Relaxed structures: Zr2CuTe4

One point defect at a time was put into Zr2CuTe4: Zr-on-Cu antisite; Te-on-Cu antisite. The perfect cell has 28 atoms. Its lattice was held, and the atoms relaxed.

Zr2CuTe4 (Fd-3m), relaxed in r2SCAN:
{"group": "Fd-3m", "origin": 2, "cell": {"a": 11.712}, "sites": [["Cu", "8b", 0.125, 0.125, 0.625], ["Te", "32e", 0.0004, 0.0004, 0.2496], ["Zr", "16c", 0, 0, 0]]}

Zr2CuTe4 (started in Fd-3m), relaxed in PBEsol:
{"group": "Fddd", "origin": 2, "cell": {"a": 11.549, "b": 11.549, "c": 11.556}, "sites": [["Cu", "8a", 0.125, 0.125, 0.125], ["Te", "32h", 0.0003, 0.0002, 0.2498], ["Zr", "16d", 0, 0, 0.5]]}

A neutral Zr-on-Cu antisite in Zr2CuTe4 (Fd-3m), 28-atom cell, relaxed in r2SCAN:
{"group": "P-4m2", "cell": {"a": 8.282, "c": 11.712}, "sites": [["Cu", "1c", 0.5, 0.5, 0.5], ["Cu", "2g", 0, 0.5, 0.7366], ["Te", "4j", 0, 0.2411, 0.6272], ["Te", "4j", 0, 0.2754, 0.1303], ["Te", "4k", 0.232, 0.5, 0.8731], ["Te", "4k", 0.2533, 0.5, 0.3696], ["Zr", "1a", 0, 0, 0], ["Zr", "4j", 0, 0.2584, 0.3834], ["Zr", "4k", 0.2913, 0.5, 0.1119]]}

A neutral Zr-on-Cu antisite in Zr2CuTe4 (Fd-3m), 28-atom cell, relaxed in PBEsol:
{"group": "C222", "cell": {"a": 11.549, "b": 11.556, "c": 11.549}, "sites": [["Cu", "2b", 0, 0.5, 0], ["Cu", "4k", 0.25, 0.25, 0.2345], ["Te", "8l", 0.1193, 0.1192, 0.1299], ["Te", "8l", 0.122, 0.3778, 0.8687], ["Te", "8l", 0.1346, 0.3654, 0.3717], ["Te", "8l", 0.1384, 0.1386, 0.631], ["Zr", "2d", 0, 0, 0.5], ["Zr", "8l", 0.105, 0.3951, 0.6112], ["Zr", "8l", 0.1301, 0.1301, 0.8854]]}
